Relaxed structures: Zr4CdAlC2

Biaxial strain was applied to Zr4CdAlC2 in the (0001) plane. Positive strain is tensile. The atoms and the rest of the lattice relaxed, so that the only stress is the imposed one.

Zr4CdAlC2 (P-6m2), -1.5% biaxial strain in the (0001) plane, relaxed in PBE (GPAW):
{"group": "P-6m2", "cell": {"a": 3.271, "c": 15.084}, "sites": [["Al", "1a", 0, 0, 0], ["C", "2h", "1/3", "2/3", 0.2439], ["Cd", "1f", "2/3", "1/3", 0.5], ["Zr", "2g", 0, 0, 0.3273], ["Zr", "2i", "2/3", "1/3", 0.1591]]}

Zr4CdAlC2 (P-6m2), -0.75% biaxial strain in the (0001) plane, relaxed in PBE (GPAW):
{"group": "P-6m2", "cell": {"a": 3.296, "c": 15.021}, "sites": [["Al", "1a", 0, 0, 0], ["C", "2h", "1/3", "2/3", 0.2439], ["Cd", "1f", "2/3", "1/3", 0.5], ["Zr", "2g", 0, 0, 0.3272], ["Zr", "2i", "2/3", "1/3", 0.1591]]}

Zr4CdAlC2 (P-6m2), +0.75% biaxial strain in the (0001) plane, relaxed in PBE (GPAW):
{"group": "P-6m2", "cell": {"a": 3.346, "c": 14.9}, "sites": [["Al", "1a", 0, 0, 0], ["C", "2h", "1/3", "2/3", 0.2439], ["Cd", "1f", "2/3", "1/3", 0.5], ["Zr", "2g", 0, 0, 0.3269], ["Zr", "2i", "2/3", "1/3", 0.1592]]}

Zr4CdAlC2 (P-6m2), +1.5% biaxial strain in the (0001) plane, relaxed in PBE (GPAW):
{"group": "P-6m2", "cell": {"a": 3.371, "c": 14.842}, "sites": [["Al", "1a", 0, 0, 0], ["C", "2h", "1/3", "2/3", 0.2439], ["Cd", "1f", "2/3", "1/3", 0.5], ["Zr", "2g", 0, 0, 0.3268], ["Zr", "2i", "2/3", "1/3", 0.1592]]}

Zr4CdAlC2 (P-6m2), +1.5% biaxial strain in the (0001) plane, other dimensions held, relaxed in PBE (GPAW):
{"group": "P-6m2", "cell": {"a": 3.371, "c": 14.96}, "sites": [["Al", "1a", 0, 0, 0], ["C", "2h", "1/3", "2/3", 0.2437], ["Cd", "1f", "2/3", "1/3", 0.5], ["Zr", "2g", 0, 0, 0.3261], ["Zr", "2i", "2/3", "1/3", 0.1595]]}
